Relaxed structures: SiC

The crystal structure of SiC was changed from P3m1 to zinc blende, P63mc (form 1) or P63mc (form 2). The composition was held, and the atoms and the lattice relaxed within each structure's symmetry.

SiC (P3m1), unstable to distortion according to a learned potential, relaxed in LDA (GPAW):
{"group": "P3m1", "cell": {"a": 2.944, "c": 16.839}, "sites": [["C", "1a", 0, 0, 0.9509], ["C", "1b", "1/3", "2/3", 0.5868], ["C", "1b", "1/3", "2/3", 0.6766], ["C", "1c", "2/3", "1/3", 0.3642], ["C", "1c", "2/3", "1/3", 0.7092], ["C", "1c", "2/3", "1/3", 0.7991], ["Si", "1a", 0, 0, 0.4032], ["Si", "1a", 0, 0, 0.5441], ["Si", "1a", 0, 0, 0.8406], ["Si", "1b", "1/3", "2/3", 0.1328], ["Si", "1b", "1/3", "2/3", 0.9913], ["Si", "1c", "2/3", "1/3", 0.2512]]}
